Relaxed structures: Te

Films of Te with (001) faces were cut to different thicknesses. Each has the bulk's composition, and bare surfaces. The in-plane lattice was held at the bulk's, and all atoms relaxed.

The (001) surface of Te (Pm-3m), 12.8 Å film, relaxed in PBE (GPAW):
4
Lattice="3.1916 0.0002 0 -0.0002 3.1916 0 0 0 22.6029" pbc="T T F"
Te 1.589 1.603 6.607
Te 1.594 1.598 9.782
Te 1.599 1.592 12.821
Te 1.604 1.587 15.996

The (001) surface of Te (Pm-3m), 16.0 Å film, relaxed in PBE (GPAW):
5
Lattice="3.1916 0.0002 0 -0.0002 3.1916 0 0 0 25.8039" pbc="T T F"
Te 1.589 1.603 6.623
Te 1.592 1.6 9.74
Te 1.597 1.595 12.902
Te 1.602 1.59 16.063
Te 1.604 1.587 19.181

The (001) surface of Te (Pm-3m), 19.2 Å film, relaxed in PBE (GPAW):
6
Lattice="3.1916 0.0002 0 -0.0002 3.1916 0 0 0 29.0048" pbc="T T F"
Te 1.594 1.597 6.576
Te 1.594 1.597 9.721
Te 1.596 1.596 12.855
Te 1.598 1.593 16.15
Te 1.599 1.592 19.284
Te 1.599 1.592 22.429
